Monoclinic Rb2CaHfSe4 from first principles

The starting structure is that of RbYS2 (R-3m), with Y replaced by equal parts of Ca and Hf and S replaced by Se in one ordered arrangement.

The geometry is from PBEsol (GPAW, 500 eV cutoff) under symmetry constraints. Single-point runs followed with the hybrid HSE06@PBE (GPAW). Values from the machine-learned potential PET-MAD-S 1.6 follow a separate relaxation.

Computing times, on virtual CPUs of a shared server
Method | k-points | One run
PBEsol (GPAW) | 7×4×7 | 6.3 min on 4 CPUs
HSE06@PBE (GPAW) | 4×2×4 | 8.9 min on 2 CPUs
PET-MAD-S 1.6 | n/a | under 1 s on 1 CPU
One run is the wall time to compute the 8-atom cell from scratch, at fixed geometry with those k-points, plus any analysis of its bands, orbitals and charges, which differs between methods.

Monoclinic, C2/m (No. 12), with a = 15.775 Å, b = 4.045 Å, c = 7.217 Å, β = 99.9°
Ca 2c (0, 0, 1/2)
Se 4i (0.0953, 0, 0.888), 4i (0.5982, 0, 0.338)
Rb 4i (0.2559, 0, 0.256)
Hf 2b (0, 1/2, 0)

Rb has 6 Se at 3.34 to 3.40 Å; Ca has 6 Se at 2.91 to 2.94 Å; Hf has 6 Se at 2.66 to 2.72 Å.

At 0 K, PBEsol finds no imaginary vibration at the zone centre.

Band gap (eV): PBEsol gives 0.89, HSE06@PBE gives 1.94
Formation energy (eV/atom): PBEsol gives −1.491, PET-MAD-S 1.6 gives −1.748
Volume per atom (Å³): PBEsol gives 28.35, PET-MAD-S 1.6 gives 29.15
Bulk modulus (GPa): PBEsol gives 39, PET-MAD-S 1.6 gives 40
Harmonic-mean electron mass (m_e): PBEsol gives 0.466
Harmonic-mean hole mass (m_e): PBEsol gives 0.41
Shear modulus (GPa): PBEsol gives 24, PET-MAD-S 1.6 gives 27
Highest TO phonon at Γ (cm⁻¹): PBEsol gives 220, PET-MAD-S 1.6 gives 224

In PBEsol the gap is indirect; the valence edge is mainly Se p; the conduction edge is mainly Hf d.